Relaxed structures from a DFT study of Mo on Li's site in LiTaO3 (R3c)

They can include metastable forms and reference structures, such as a clean host or a free molecule. Learned potentials proposed many of the starting structures, and made any amorphous part.

A periodic cell (Li37MoO114Ta38, charge +2, atomic moments summing to 2.8 μB), relaxed in r2SCAN:
190
Lattice="7.706 10.3812 4.6005 12.8434 -1.483 -4.6005 -5.1374 11.8642 -4.6005" pbc="T T T"
Mo 7.707 10.38 -9.007
O 8.358 8.959 -7.591
O 6.149 10.527 -7.591
O 8.611 11.656 -7.591
Li 5.124 8.887 -6.884
Li 10.289 8.889 -6.881
Li 7.705 13.362 -6.883
Ta 10.294 5.931 -6.171
Ta 2.56 10.362 -6.171
Ta 10.264 14.844 -6.171
Ta 7.706 10.38 -6.088
O 12.2 3.016 -5.233
O 9.274 4.613 -5.223
O 6.789 5.721 -5.231
O 11.927 5.728 -5.22
O 4.499 7.466 -5.231
O 9.626 7.475 -5.245
O 6.72 9.04 -5.224
O 1.568 9.052 -5.218
O 11.836 9.06 -5.23
O -0.919 10.173 -5.232
O 4.23 10.172 -5.244
O 9.361 10.196 -5.226
O 1.929 11.908 -5.225
O 7.04 11.906 -5.226
O 12.201 11.916 -5.232
O 4.131 13.504 -5.23
O 9.265 13.495 -5.243
O 6.786 14.616 -5.231
O 11.917 14.621 -5.224
O 9.626 16.363 -5.22
O 11.84 17.954 -5.231
Li 10.281 2.986 -4.579
Li 2.569 7.409 -4.57
Li 7.713 7.397 -4.558
Li 12.847 7.415 -4.57
Li 0.017 11.846 -4.579
Li 5.121 11.865 -4.557
Li 10.287 11.875 -4.558
Li 7.703 16.313 -4.57
Li 12.822 16.305 -4.579
Ta 10.179 0.062 -3.92
Ta 7.719 4.449 -3.89
Ta 12.848 4.445 -3.874
Ta -0.005 8.893 -3.874
Ta 5.116 8.892 -3.87
Ta 10.288 8.881 -3.869
Ta 2.562 13.333 -3.89
Ta -2.466 13.396 -3.919
Ta 7.712 13.366 -3.869
Ta 12.834 13.357 -3.89
Ta 15.404 17.681 -3.919
Ta 10.273 17.8 -3.874
O 8.609 -0.188 -2.925
O 5.779 1.533 -2.932
O 10.924 1.518 -2.935
O 3.57 3.127 -2.929
O 8.712 3.118 -2.932
O 13.855 3.116 -2.931
O 6.056 4.245 -2.93
O 11.197 4.23 -2.929
O 3.213 5.986 -2.932
O 8.35 5.977 -2.929
O 13.488 5.975 -2.925
O 0.998 7.576 -2.923
O 6.138 7.579 -2.927
O 11.278 7.563 -2.926
O -1.661 8.687 -2.932
O 3.479 8.695 -2.927
O 8.629 8.688 -2.934
O 13.758 8.688 -2.932
O 0.634 10.433 -2.93
O 5.778 10.428 -2.935
O 10.916 10.425 -2.93
O 16.055 10.427 -2.931
O -1.58 12.025 -2.933
O 3.569 12.025 -2.927
O 8.71 12.027 -2.933
O 13.843 12.02 -2.929
O 0.912 13.141 -2.934
O 6.063 13.139 -2.929
O 11.198 13.141 -2.928
O 16.331 13.136 -2.932
O -1.898 14.884 -2.926
O 3.217 14.877 -2.931
O 8.359 14.885 -2.928
O 13.492 14.884 -2.935
O 16.406 16.447 -2.923
O 1.006 16.473 -2.93
O 6.145 16.469 -2.93
O 11.286 16.479 -2.927
O 3.491 17.589 -2.93
O 8.63 17.592 -2.924
O 13.772 17.6 -2.934
O 10.922 19.34 -2.933
Li 7.689 1.493 -2.256
Li -0.003 5.947 -2.274
Li 5.136 5.939 -2.272
Li 10.274 5.923 -2.275
Li 15.397 5.919 -2.274
Li 2.562 10.383 -2.275
Li 7.705 10.379 -2.271
Li 12.834 10.373 -2.272
Li 0.018 14.836 -2.256
Li 5.145 14.824 -2.272
Li 10.28 14.831 -2.275
Li 15.409 14.808 -2.256
Li 7.721 19.271 -2.274
Ta 0.035 3.024 -1.637
Ta 5.159 2.991 -1.613
Ta 10.276 2.957 -1.585
Ta 2.563 7.409 -1.578
Ta 7.706 7.413 -1.583
Ta 12.849 7.41 -1.577
Ta 17.912 7.414 -1.636
Ta -0.006 11.865 -1.585
Ta 5.138 11.862 -1.583
Ta 10.275 11.861 -1.583
Ta 15.378 11.867 -1.613
Ta 2.581 16.279 -1.613
Ta 7.706 16.318 -1.577
Ta 12.849 16.316 -1.585
Ta 5.171 20.7 -1.636
O 1.913 0.038 -0.66
O 19.561 10.535 -0.659
O 1.646 20.57 -0.659
O 4.145 1.629 -0.638
O 1.656 2.757 -0.637
O 6.782 2.757 -0.631
O 4.49 4.492 -0.629
O 9.627 4.49 -0.63
O 1.56 6.089 -0.627
O 6.697 6.093 -0.629
O 11.84 6.085 -0.631
O 4.211 7.206 -0.625
O 9.354 7.201 -0.627
O 14.497 7.203 -0.629
O 1.921 8.95 -0.633
O 7.067 8.946 -0.631
O 12.204 8.942 -0.626
O 17.334 8.953 -0.637
O 4.13 10.543 -0.626
O 9.271 10.543 -0.629
O 14.416 10.539 -0.627
O 11.924 11.65 -0.63
O 1.645 11.664 -0.629
O 6.784 11.653 -0.63
O 17.066 11.672 -0.639
O 4.499 13.399 -0.631
O 9.636 13.398 -0.628
O 14.772 13.393 -0.631
O 1.567 14.993 -0.63
O 6.705 14.995 -0.624
O 11.85 14.988 -0.628
O 4.215 16.111 -0.628
O 9.36 16.108 -0.632
O 1.909 17.841 -0.639
O 7.064 17.851 -0.629
O 4.131 19.432 -0.635
Li 7.698 4.448 0.019
Li 2.567 4.465 0.028
Li 5.139 8.897 0.004
Li 10.274 8.896 0.003
Li 15.397 8.885 0.028
Li 7.707 13.344 0.003
Li 12.847 13.337 0.019
Li 2.575 13.351 0.019
Li 5.155 17.786 0.028
Ta 5.133 5.926 0.713
Ta 10.269 5.903 0.696
Ta 2.547 10.397 0.696
Ta 7.705 10.379 0.709
Ta 12.847 10.379 0.713
Ta 5.134 14.834 0.713
Ta 10.3 14.837 0.696
O 3.487 5.72 1.677
O 5.773 7.465 1.671
O 10.933 7.451 1.663
O 3.554 9.051 1.666
O 8.711 9.054 1.668
O 13.851 9.058 1.679
O 6.054 10.172 1.666
O 11.197 10.165 1.672
O 8.351 11.916 1.665
O 6.146 13.513 1.673
O 8.629 14.64 1.663
O 5.778 16.365 1.676
Li 7.701 7.42 2.273
Li 5.144 11.861 2.275
Li 10.268 11.856 2.277

A periodic cell (Li37MoO114Ta38, charge +4, atomic moments summing to 0.9 μB), relaxed in r2SCAN:
190
Lattice="7.706 10.3812 4.6005 12.8434 -1.483 -4.6005 -5.1374 11.8642 -4.6005" pbc="T T T"
Mo 7.711 10.452 -9.072
O 8.275 9.049 -7.685
O 8.61 11.598 -7.662
O 6.179 10.546 -7.646
Li 5.113 8.902 -6.901
Li 10.285 8.897 -6.885
Li 7.705 13.373 -6.882
Ta 10.294 5.938 -6.179
Ta 2.539 10.346 -6.165
Ta 10.258 14.854 -6.178
Ta 7.688 10.379 -6.077
O 4.497 7.471 -5.252
O 9.617 7.482 -5.263
O 11.823 9.061 -5.251
O 4.226 10.171 -5.267
O 9.355 10.195 -5.258
O 7.025 11.912 -5.25
O 9.257 13.491 -5.27
O 6.787 14.609 -5.257
O 12.202 2.974 -5.234
O 9.269 4.613 -5.238
O 6.792 5.722 -5.248
O 11.923 5.715 -5.235
O 1.554 9.041 -5.225
O 6.713 9.03 -5.247
O -0.938 10.182 -5.237
O 1.917 11.9 -5.222
O 12.202 11.918 -5.242
O 4.12 13.502 -5.246
O 11.915 14.618 -5.235
O 9.631 16.366 -5.227
O 11.867 17.973 -5.229
Li 10.292 2.985 -4.617
Li 2.56 7.412 -4.576
Li 7.711 7.395 -4.554
Li 12.844 7.411 -4.581
Li 0.022 11.828 -4.604
Li 5.109 11.867 -4.555
Li 10.284 11.879 -4.566
Li 7.705 16.315 -4.581
Li 12.798 16.299 -4.613
Ta -2.411 13.427 -3.951
Ta 15.404 17.654 -3.971
Ta 10.091 0.062 -3.911
Ta 7.733 4.446 -3.906
Ta 12.845 4.435 -3.885
Ta -0.017 8.898 -3.876
Ta 5.105 8.891 -3.878
Ta 10.288 8.88 -3.882
Ta 2.551 13.322 -3.901
Ta 7.71 13.371 -3.881
Ta 12.832 13.368 -3.902
Ta 10.277 17.807 -3.882
O 10.929 1.497 -2.958
O 8.71 3.107 -2.951
O 13.868 3.107 -2.953
O 11.191 4.216 -2.951
O 3.22 5.997 -2.955
O 5.772 10.429 -2.954
O -1.589 12.02 -2.958
O 8.712 12.031 -2.952
O 13.501 14.894 -2.955
O 13.772 17.621 -2.957
O 10.915 19.361 -2.953
O 8.568 -0.158 -2.908
O 5.766 1.532 -2.947
O 3.565 3.138 -2.949
O 6.055 4.245 -2.941
O 8.348 5.973 -2.941
O 13.48 5.961 -2.934
O 0.993 7.588 -2.929
O 6.137 7.582 -2.944
O 11.276 7.562 -2.943
O -1.674 8.688 -2.944
O 3.473 8.698 -2.937
O 8.626 8.687 -2.948
O 13.753 8.68 -2.945
O 0.629 10.438 -2.946
O 10.91 10.428 -2.949
O 16.044 10.425 -2.948
O 3.564 12.027 -2.938
O 13.846 12.024 -2.933
O 0.903 13.147 -2.944
O 6.061 13.138 -2.944
O 11.201 13.147 -2.938
O 16.343 13.127 -2.935
O -1.884 14.878 -2.931
O 3.213 14.877 -2.937
O 8.357 14.886 -2.943
O 1.009 16.481 -2.942
O 6.15 16.463 -2.945
O 11.294 16.484 -2.949
O 16.393 16.475 -2.927
O 3.497 17.586 -2.942
O 8.639 17.592 -2.931
Li 10.278 5.919 -2.311
Li 15.376 5.919 -2.292
Li -0.009 6.016 -2.289
Li 5.146 5.964 -2.28
Li 2.556 10.381 -2.298
Li 7.704 10.383 -2.291
Li 12.816 10.369 -2.286
Li 5.158 14.807 -2.284
Li 10.276 14.842 -2.329
Li 15.413 14.797 -2.259
Li 7.742 19.245 -2.294
Li 7.655 1.515 -2.234
Li 0.034 14.849 -2.242
Ta 0.114 3.121 -1.757
Ta 17.887 7.42 -1.684
Ta 5.197 20.636 -1.707
Ta 10.281 2.929 -1.613
Ta 5.163 3.015 -1.644
Ta 2.562 7.406 -1.587
Ta 7.706 7.415 -1.599
Ta 12.846 7.408 -1.59
Ta -0.026 11.87 -1.603
Ta 5.136 11.858 -1.599
Ta 10.274 11.866 -1.602
Ta 15.362 11.861 -1.635
Ta 2.595 16.265 -1.64
Ta 7.702 16.322 -1.587
Ta 12.881 16.356 -1.626
O 4.123 1.605 -0.686
O 1.645 2.731 -0.65
O 1.549 6.083 -0.651
O 14.499 7.191 -0.651
O 6.786 11.65 -0.654
O 17.099 11.645 -0.674
O 11.875 14.992 -0.655
O 9.366 16.111 -0.653
O 1.897 17.874 -0.677
O 1.724 20.702 -0.662
O 1.772 -0.016 -0.633
O 6.77 2.746 -0.648
O 4.484 4.486 -0.629
O 9.622 4.47 -0.647
O 6.687 6.099 -0.643
O 11.836 6.078 -0.648
O 4.206 7.208 -0.628
O 9.351 7.192 -0.639
O 1.92 8.943 -0.637
O 7.066 8.947 -0.643
O 12.2 8.932 -0.628
O 17.354 8.956 -0.631
O 19.677 10.373 -0.615
O 4.125 10.544 -0.636
O 9.269 10.548 -0.648
O 14.418 10.536 -0.626
O 11.921 11.639 -0.643
O 1.634 11.664 -0.642
O 4.51 13.399 -0.636
O 9.641 13.404 -0.638
O 14.784 13.387 -0.644
O 1.563 15.005 -0.644
O 6.713 14.994 -0.623
O 4.209 16.109 -0.624
O 7.061 17.854 -0.643
O 4.135 19.436 -0.636
Li 5.143 8.905 -0.055
Li 10.257 8.897 -0.071
Li 7.712 13.327 -0.114
Li 7.676 4.444 -0.016
Li 2.562 4.495 0.022
Li 15.358 8.855 0.004
Li 12.869 13.313 -0.021
Li 2.58 13.361 -0.01
Li 5.175 17.774 0.02
Ta 10.257 5.855 0.648
Ta 10.38 14.864 0.619
Ta 5.134 5.929 0.705
Ta 2.522 10.413 0.661
Ta 7.707 10.378 0.683
Ta 12.842 10.375 0.706
Ta 5.138 14.83 0.706
O 10.938 7.426 1.65
O 8.717 9.056 1.644
O 8.351 11.926 1.647
O 8.651 14.696 1.65
O 3.486 5.721 1.668
O 5.785 7.47 1.681
O 3.555 9.068 1.673
O 13.842 9.053 1.673
O 6.059 10.187 1.653
O 11.186 10.174 1.688
O 6.15 13.495 1.697
O 5.77 16.37 1.664
Li 7.71 7.405 2.198
Li 5.093 11.869 2.18
Li 10.296 11.879 2.179

A periodic cell (Li15MoO48Ta16, charge +5), relaxed in r2SCAN:
80
Lattice="5.1374 -8.8982 0 -5.1374 -8.8982 0 -5.1374 -2.9661 -9.201" pbc="T T T"
Li -7.639 -16.281 -9.179
Li -2.642 -16.254 -9.179
Li -5.161 -11.94 -9.174
Mo -0.009 -11.869 -9.042
Ta -7.557 -10.292 -8.473
Ta -2.734 -10.286 -8.469
Ta -5.152 -6.118 -8.475
Ta -5.15 -14.828 -8.445
O -4.257 -19.588 -7.622
O -1.474 -11.684 -7.618
O -4.574 -4.325 -7.625
O -4.12 -16.149 -7.512
O -6.805 -15.056 -7.511
O -1.648 -15.03 -7.508
O -4.513 -13.277 -7.518
O -6.723 -11.699 -7.51
O -4.252 -10.556 -7.472
O -1.922 -8.862 -7.513
O -7.028 -8.845 -7.472
O -4.154 -7.298 -7.478
Li -5.147 -17.77 -6.939
Li -7.693 -13.353 -6.939
Li -2.6 -13.368 -6.925
Li -5.144 -8.896 -6.692
Ta -2.601 -16.315 -6.151
Ta -5.135 -11.886 -6.149
Ta -2.569 -7.396 -6.149
Ta -0.013 -11.866 -6.012
O -3.62 -17.645 -5.216
O -3.242 -14.789 -5.186
O -6.139 -13.199 -5.185
O -0.984 -13.235 -5.188
O -3.479 -12.1 -5.206
O -5.763 -10.341 -5.211
O -0.71 -10.34 -5.187
O -3.59 -8.709 -5.208
O -6.094 -7.637 -5.201
O -0.932 -7.604 -5.18
O -3.21 -5.851 -5.212
O -3.478 -3.122 -5.186
Li -2.661 -10.368 -4.65
Li -7.663 -10.313 -4.654
Li -5.152 -14.827 -4.639
Li -5.112 -6.006 -4.649
Ta -2.599 -13.435 -3.893
Ta -5.15 -8.898 -3.872
Ta -0.071 -8.841 -3.896
Ta -2.5 -4.421 -3.893
O -1.669 -18.018 -2.92
O -1.585 -14.689 -2.851
O -4.225 -13.557 -2.891
O 0.936 -13.501 -2.901
O -1.896 -11.869 -2.903
O -4.123 -10.221 -2.919
O 0.934 -10.228 -2.901
O -1.666 -9.093 -2.852
O -4.511 -7.352 -2.917
O 0.629 -7.368 -2.891
O -1.572 -5.766 -2.893
O -1.912 -2.915 -2.854
Li -2.587 -16.337 -2.387
Li -5.126 -11.858 -2.385
Li -2.589 -7.39 -2.397
Li -0.007 -11.863 -2.212
Ta 0.101 -14.705 -1.689
Ta -2.523 -10.546 -1.697
Ta 2.391 -10.35 -1.691
Ta -0.008 -5.934 -1.633
O -0.848 -16.347 -0.565
O -0.622 -13.321 -0.603
O -3.619 -11.686 -0.6
O 1.557 -11.664 -0.601
O -0.971 -10.604 -0.597
O -3.474 -8.895 -0.573
O 1.958 -8.821 -0.606
O -1.012 -7.283 -0.62
O -3.495 -6.179 -0.598
O 1.657 -6.122 -0.614
O -0.681 -4.387 -0.623
O -0.848 -1.459 -0.567

A periodic cell (Li37MoO114Ta38, charge +5), relaxed in r2SCAN:
190
Lattice="7.706 10.3812 4.6005 12.8434 -1.483 -4.6005 -5.1374 11.8642 -4.6005" pbc="T T T"
Mo 7.707 10.384 -9.086
O 8.296 9.028 -7.669
O 6.24 10.552 -7.67
O 8.587 11.571 -7.669
Li 5.117 8.892 -6.872
Li 10.293 8.886 -6.873
Li 7.712 13.371 -6.873
Ta 10.313 5.931 -6.158
Ta 2.55 10.353 -6.158
Ta 10.26 14.865 -6.158
Ta 7.708 10.383 -6.057
O 4.509 7.477 -5.254
O 9.624 7.481 -5.264
O 11.824 9.066 -5.253
O 4.236 10.175 -5.264
O 9.263 13.495 -5.264
O 6.79 14.607 -5.254
O 12.207 2.971 -5.226
O 9.281 4.611 -5.223
O 6.801 5.719 -5.24
O 11.937 5.716 -5.222
O 6.72 9.034 -5.243
O 1.551 9.055 -5.222
O -0.961 10.193 -5.225
O 9.37 10.204 -5.243
O 1.921 11.907 -5.222
O 7.033 11.913 -5.243
O 12.2 11.93 -5.239
O 4.122 13.501 -5.239
O 11.92 14.632 -5.223
O 9.635 16.38 -5.223
O 11.877 17.986 -5.225
Li 10.299 2.994 -4.621
Li 2.564 7.424 -4.575
Li 12.841 7.408 -4.575
Li 0.012 11.833 -4.62
Li 7.716 16.317 -4.574
Li 12.811 16.322 -4.621
Li 7.718 7.395 -4.547
Li 5.114 11.868 -4.546
Li 10.29 11.887 -4.546
Ta 10.092 0.071 -3.932
Ta 7.738 4.443 -3.897
Ta 12.851 4.43 -3.874
Ta -0.02 8.905 -3.874
Ta 5.112 8.893 -3.874
Ta 10.296 8.88 -3.874
Ta 2.548 13.326 -3.897
Ta 7.715 13.376 -3.874
Ta 12.836 13.38 -3.897
Ta -2.417 13.474 -3.932
Ta 15.446 17.607 -3.932
Ta 10.291 17.815 -3.875
O 10.943 1.487 -2.957
O -1.613 12.03 -2.958
O 13.794 17.633 -2.957
O 8.587 -0.159 -2.911
O 5.757 1.53 -2.931
O 3.57 3.149 -2.942
O 8.713 3.1 -2.949
O 13.881 3.106 -2.947
O 6.06 4.244 -2.93
O 11.196 4.21 -2.947
O 3.223 6.007 -2.947
O 8.352 5.97 -2.931
O 13.477 5.962 -2.927
O 0.994 7.598 -2.927
O 6.142 7.586 -2.937
O 11.28 7.562 -2.937
O -1.681 8.676 -2.946
O 3.478 8.701 -2.936
O 8.633 8.686 -2.943
O 13.74 8.688 -2.946
O 0.617 10.449 -2.948
O 5.775 10.431 -2.944
O 10.913 10.426 -2.936
O 16.041 10.417 -2.942
O 3.563 12.031 -2.931
O 8.715 12.034 -2.944
O 13.849 12.027 -2.93
O 6.067 13.138 -2.937
O 11.207 13.149 -2.93
O 16.35 13.121 -2.931
O 0.897 13.155 -2.948
O -1.863 14.893 -2.911
O 3.213 14.88 -2.93
O 8.365 14.887 -2.936
O 13.512 14.896 -2.95
O 16.399 16.417 -2.912
O 1.016 16.5 -2.931
O 6.16 16.456 -2.947
O 11.31 16.492 -2.947
O 3.511 17.583 -2.942
O 8.652 17.591 -2.927
O 10.923 19.369 -2.947
Li 10.288 5.916 -2.33
Li 15.334 5.894 -2.288
Li 0.006 6.023 -2.288
Li 5.152 5.972 -2.277
Li 2.548 10.382 -2.33
Li 7.708 10.383 -2.29
Li 12.805 10.376 -2.278
Li 5.164 14.801 -2.278
Li 10.285 14.851 -2.331
Li 7.781 19.232 -2.288
Li 7.653 1.515 -2.228
Li 15.415 14.772 -2.225
Li 0.054 14.864 -2.228
Ta 0.111 3.126 -1.762
Ta 17.791 7.434 -1.761
Ta 5.22 20.591 -1.762
Ta 10.287 2.904 -1.624
Ta 5.161 3.021 -1.638
Ta 2.562 7.417 -1.584
Ta 7.715 7.413 -1.597
Ta 12.85 7.41 -1.584
Ta -0.059 11.889 -1.624
Ta 5.131 11.862 -1.598
Ta 10.277 11.875 -1.598
Ta 15.356 11.859 -1.639
Ta 2.606 16.269 -1.639
Ta 7.712 16.323 -1.584
Ta 12.895 16.356 -1.624
O 4.1 1.609 -0.68
O 9.619 4.459 -0.65
O 17.11 11.647 -0.68
O 1.913 17.895 -0.68
O 1.665 0.008 -0.619
O 1.641 2.739 -0.628
O 6.766 2.747 -0.641
O 4.489 4.495 -0.614
O 1.551 6.092 -0.647
O 6.688 6.109 -0.631
O 11.84 6.075 -0.646
O 4.205 7.219 -0.618
O 9.357 7.193 -0.628
O 14.503 7.198 -0.648
O 7.075 8.948 -0.64
O 12.2 8.932 -0.618
O 1.911 8.959 -0.647
O 17.36 8.953 -0.628
O 19.714 10.338 -0.62
O 14.417 10.541 -0.614
O 4.12 10.551 -0.628
O 9.267 10.554 -0.639
O 6.781 11.649 -0.64
O 11.919 11.639 -0.631
O 1.621 11.691 -0.65
O 4.516 13.403 -0.631
O 9.646 13.407 -0.628
O 14.792 13.386 -0.641
O 1.565 15.018 -0.641
O 6.718 15 -0.618
O 11.883 15.001 -0.65
O 4.217 16.115 -0.614
O 9.372 16.117 -0.646
O 7.068 17.861 -0.647
O 4.12 19.46 -0.628
O 1.743 20.805 -0.62
Li 5.151 8.916 -0.13
Li 10.256 8.902 -0.13
Li 7.716 13.331 -0.131
Li 7.664 4.443 -0.019
Li 2.565 4.527 0.022
Li 15.35 8.859 0.022
Li 12.873 13.315 -0.019
Li 2.585 13.39 -0.02
Li 5.206 17.764 0.021
Ta 10.26 5.816 0.62
Ta 2.476 10.457 0.62
Ta 10.387 14.877 0.619
Ta 5.133 5.937 0.712
Ta 7.707 10.383 0.682
Ta 12.846 10.376 0.712
Ta 5.144 14.836 0.712
O 3.489 5.728 1.679
O 10.967 7.4 1.658
O 5.79 7.485 1.7
O 3.494 9.053 1.659
O 8.713 9.051 1.656
O 13.85 9.058 1.678
O 6.051 10.18 1.656
O 11.177 10.173 1.701
O 8.359 11.921 1.655
O 6.156 13.493 1.7
O 8.662 14.699 1.659
O 5.784 16.365 1.679
Li 7.715 7.368 2.138
Li 5.093 11.884 2.138
Li 10.314 11.897 2.136

A periodic cell (Li15MoO48Ta16, charge +4, atomic moments summing to 0.9 μB), relaxed in r2SCAN:
80
Lattice="5.1374 -8.8982 0 -5.1374 -8.8982 0 -5.1374 -2.9661 -9.201" pbc="T T T"
Li -7.65 -16.267 -9.172
Li -5.144 -11.925 -9.162
Mo -5.087 -3.017 -9.028
Ta -5.136 -14.836 -8.455
Ta -7.561 -10.285 -8.462
Ta -2.676 -10.285 -8.511
Ta -5.168 -6.103 -8.498
O -4.226 -19.537 -7.592
O -1.432 -11.682 -7.637
O -4.548 -4.356 -7.614
O -4.111 -16.16 -7.518
O -6.797 -15.058 -7.521
O -1.65 -15.027 -7.507
O -4.502 -13.296 -7.514
O -6.705 -11.698 -7.518
O -4.204 -10.585 -7.49
O -1.921 -8.854 -7.514
O -7.003 -8.834 -7.475
O -4.148 -7.285 -7.495
Li -5.138 -17.781 -6.939
Li -7.679 -13.365 -6.912
Li -2.579 -13.347 -6.933
Li -5.111 -8.908 -6.722
Ta -2.584 -16.314 -6.151
Ta -5.125 -11.885 -6.158
Ta -2.564 -7.401 -6.157
Ta 0.007 -11.851 -6.025
O -3.601 -17.64 -5.216
O -3.241 -14.784 -5.199
O -6.139 -13.187 -5.191
O -0.981 -13.214 -5.209
O -3.468 -12.088 -5.215
O -5.755 -10.336 -5.227
O -0.697 -10.334 -5.196
O -3.584 -8.715 -5.216
O -6.081 -7.628 -5.197
O -0.926 -7.611 -5.185
O -3.205 -5.851 -5.231
O -3.471 -3.127 -5.185
Li -2.641 -10.365 -4.659
Li -5.157 -14.822 -4.644
Li -7.658 -10.324 -4.612
Li -5.106 -5.983 -4.593
Ta -2.593 -13.426 -3.907
Ta -5.143 -8.901 -3.869
Ta -0.046 -8.856 -3.886
Ta -2.527 -4.435 -3.877
O -1.662 -18.028 -2.929
O -1.572 -14.682 -2.89
O 0.939 -13.561 -2.897
O -4.214 -13.546 -2.898
O -1.878 -11.866 -2.914
O -4.111 -10.22 -2.92
O 0.958 -10.227 -2.915
O -1.653 -9.086 -2.855
O -4.497 -7.37 -2.919
O 0.654 -7.371 -2.896
O -1.553 -5.779 -2.909
O -1.92 -2.93 -2.867
Li -5.129 -11.848 -2.366
Li -2.589 -7.391 -2.366
Li -2.544 -16.34 -2.348
Li 0.028 -11.903 -2.232
Ta -2.505 -10.546 -1.703
Ta 2.434 -10.355 -1.658
Ta 0.053 -14.779 -1.633
Ta -0.001 -5.941 -1.642
O -0.921 -16.294 -0.616
O -0.626 -13.321 -0.612
O -3.61 -11.683 -0.617
O 1.55 -11.684 -0.613
O -0.96 -10.598 -0.594
O -3.424 -8.884 -0.565
O 1.928 -8.837 -0.61
O -1 -7.273 -0.62
O -3.484 -6.182 -0.606
O 1.665 -6.109 -0.621
O -0.682 -4.402 -0.633
O -0.909 -1.536 -0.583
Li 2.496 -13.311 -0.006

A periodic cell (Li15MoO48Ta16, charge +5), relaxed in HSE06:
80
Lattice="5.1374 -8.8982 0 -5.1374 -8.8982 0 -5.1374 -2.9661 -9.201" pbc="T T T"
Li -7.636 -16.288 -9.191
Li -2.639 -16.252 -9.191
Li -5.165 -11.943 -9.187
Mo -0.008 -11.869 -9.031
Ta -7.565 -10.292 -8.47
Ta -2.73 -10.293 -8.467
Ta -5.149 -6.111 -8.474
Ta -5.149 -14.829 -8.447
O -4.255 -19.602 -7.618
O -1.461 -11.674 -7.615
O -4.587 -4.316 -7.621
O -4.117 -16.133 -7.51
O -6.793 -15.068 -7.512
O -1.635 -15.041 -7.508
O -4.53 -13.28 -7.516
O -6.721 -11.682 -7.506
O -4.237 -10.568 -7.469
O -7.048 -8.851 -7.469
O -1.941 -8.866 -7.512
O -4.153 -7.277 -7.474
Li -5.152 -17.768 -6.953
Li -7.688 -13.354 -6.951
Li -2.6 -13.371 -6.941
Li -5.145 -8.899 -6.705
Ta -2.602 -16.317 -6.149
Ta -5.132 -11.886 -6.147
Ta -2.571 -7.395 -6.149
Ta -0.012 -11.866 -6.006
O -3.623 -17.628 -5.211
O -3.226 -14.792 -5.182
O -6.14 -13.183 -5.179
O -0.987 -13.219 -5.183
O -3.49 -12.11 -5.204
O -5.748 -10.342 -5.209
O -0.694 -10.341 -5.184
O -3.593 -8.696 -5.206
O -6.102 -7.649 -5.201
O -0.943 -7.613 -5.176
O -3.193 -5.855 -5.21
O -3.488 -3.135 -5.182
Li -5.151 -14.828 -4.65
Li -2.661 -10.371 -4.664
Li -7.663 -10.314 -4.668
Li -5.111 -6.008 -4.663
Ta -2.597 -13.441 -3.892
Ta -5.15 -8.899 -3.867
Ta -0.079 -8.84 -3.895
Ta -2.496 -4.418 -3.892
O -1.66 -18.026 -2.917
O -4.213 -13.571 -2.888
O 0.946 -13.513 -2.897
O -1.912 -11.87 -2.9
O -4.122 -10.209 -2.912
O 0.937 -10.213 -2.897
O -4.525 -7.354 -2.914
O 0.611 -7.37 -2.888
O -1.568 -5.748 -2.888
O -1.926 -2.916 -2.852
O -1.58 -14.677 -2.847
O -1.658 -9.102 -2.849
Li -2.589 -16.339 -2.401
Li -5.126 -11.862 -2.401
Li -2.591 -7.392 -2.41
Li -0.009 -11.865 -2.223
Ta 0.11 -14.705 -1.692
Ta -2.527 -10.554 -1.699
Ta 2.387 -10.342 -1.695
Ta -0.008 -5.936 -1.633
O -0.606 -13.327 -0.602
O -3.621 -11.676 -0.599
O 1.557 -11.646 -0.6
O -0.984 -10.613 -0.597
O -3.49 -8.897 -0.555
O 1.968 -8.824 -0.607
O -1.023 -7.267 -0.614
O -3.503 -6.185 -0.599
O 1.648 -6.141 -0.61
O -0.66 -4.385 -0.618
O -0.843 -1.441 -0.553
O -0.835 -16.359 -0.549
